Relaxed structures: Ti4HfCN4

Biaxial strain was applied to Ti4HfCN4 in the (0001) plane. Positive strain is tensile. The atoms and the rest of the lattice relaxed, so that the only stress is the imposed one.

Ti4HfCN4 (R3m), relaxed in LDA (VASP):
{"group": "R3m", "cell": {"a": 3.016, "c": 36.795}, "sites": [["C", "3a", 0, 0, 0.6984], ["Hf", "3a", 0, 0, 0.8005], ["N", "3a", 0, 0, 0.0983], ["N", "3a", 0, 0, 0.2989], ["N", "3a", 0, 0, 0.503], ["N", "3a", 0, 0, 0.9014], ["Ti", "3a", 0, 0, 0.2026], ["Ti", "3a", 0, 0, 0.3975], ["Ti", "3a", 0, 0, 0.6001], ["Ti", "3a", 0, 0, 0.9992]]}

Ti4HfCN4 (R3m), -0.75% biaxial strain in the (0001) plane, relaxed in LDA (VASP):
{"group": "R3m", "cell": {"a": 2.994, "c": 36.999}, "sites": [["C", "3a", 0, 0, 0.6984], ["Hf", "3a", 0, 0, 0.8005], ["N", "3a", 0, 0, 0.0982], ["N", "3a", 0, 0, 0.299], ["N", "3a", 0, 0, 0.5031], ["N", "3a", 0, 0, 0.9014], ["Ti", "3a", 0, 0, 0.2026], ["Ti", "3a", 0, 0, 0.3975], ["Ti", "3a", 0, 0, 0.6002], ["Ti", "3a", 0, 0, 0.9992]]}

Ti4HfCN4 (R3m), -1.5% biaxial strain in the (0001) plane, relaxed in LDA (VASP):
{"group": "R3m", "cell": {"a": 2.971, "c": 37.204}, "sites": [["C", "3a", 0, 0, 0.6984], ["Hf", "3a", 0, 0, 0.8004], ["N", "3a", 0, 0, 0.098], ["N", "3a", 0, 0, 0.299], ["N", "3a", 0, 0, 0.5032], ["N", "3a", 0, 0, 0.9015], ["Ti", "3a", 0, 0, 0.2026], ["Ti", "3a", 0, 0, 0.3975], ["Ti", "3a", 0, 0, 0.6002], ["Ti", "3a", 0, 0, 0.9991]]}

Ti4HfCN4 (R3m), -2.25% biaxial strain in the (0001) plane, relaxed in LDA (VASP):
{"group": "R3m", "cell": {"a": 2.948, "c": 37.41}, "sites": [["C", "3a", 0, 0, 0.6984], ["Hf", "3a", 0, 0, 0.8004], ["N", "3a", 0, 0, 0.0978], ["N", "3a", 0, 0, 0.2991], ["N", "3a", 0, 0, 0.5034], ["N", "3a", 0, 0, 0.9015], ["Ti", "3a", 0, 0, 0.2025], ["Ti", "3a", 0, 0, 0.3975], ["Ti", "3a", 0, 0, 0.6003], ["Ti", "3a", 0, 0, 0.9991]]}

Ti4HfCN4 (R3m), -2.25% biaxial strain in the (0001) plane, other dimensions held, relaxed in LDA (VASP):
{"group": "R3m", "cell": {"a": 2.948, "c": 36.795}, "sites": [["C", "3a", 0, 0, 0.6983], ["Hf", "3a", 0, 0, 0.8004], ["N", "3a", 0, 0, 0.0978], ["N", "3a", 0, 0, 0.2991], ["N", "3a", 0, 0, 0.5034], ["N", "3a", 0, 0, 0.9015], ["Ti", "3a", 0, 0, 0.2026], ["Ti", "3a", 0, 0, 0.3975], ["Ti", "3a", 0, 0, 0.6003], ["Ti", "3a", 0, 0, 0.9991]]}
